Relaxed structures: PbS2

In PbS2, a fraction x of the Pb atoms was replaced by Sn. Every composition used one cell of 12 atoms with 4 of these sites, and the atoms and the lattice relaxed.

SnPb3S8 (P422), relaxed in PBEsol:
{"group": "P422", "cell": {"a": 6.051, "c": 7.413}, "sites": [["Pb", "1a", 0, 0, 0], ["Pb", "1c", 0.5, 0.5, 0], ["Pb", "1d", 0.5, 0.5, 0.5], ["S", "8p", 0.1179, 0.3747, 0.7466], ["Sn", "1b", 0, 0, 0.5]]}

SnPbS4 (I422), relaxed in r2SCAN:
{"group": "I422", "cell": {"a": 6.117, "c": 7.455}, "sites": [["Pb", "2a", 0, 0, 0], ["S", "8j", 0.12, 0.38, 0.75], ["Sn", "2b", 0, 0, 0.5]]}

SnPbS4 (I422), relaxed in PBEsol:
{"group": "I422", "cell": {"a": 6.037, "c": 7.356}, "sites": [["Pb", "2a", 0, 0, 0], ["S", "8j", 0.1219, 0.3781, 0.75], ["Sn", "2b", 0, 0, 0.5]]}

Sn3PbS8 (P422), unstable to distortion according to a learned potential, relaxed in PBEsol:
{"group": "P422", "cell": {"a": 6.021, "c": 7.284}, "sites": [["Pb", "1a", 0, 0, 0], ["S", "8p", 0.1259, 0.3815, 0.7467], ["Sn", "1b", 0, 0, 0.5], ["Sn", "1c", 0.5, 0.5, 0], ["Sn", "1d", 0.5, 0.5, 0.5]]}
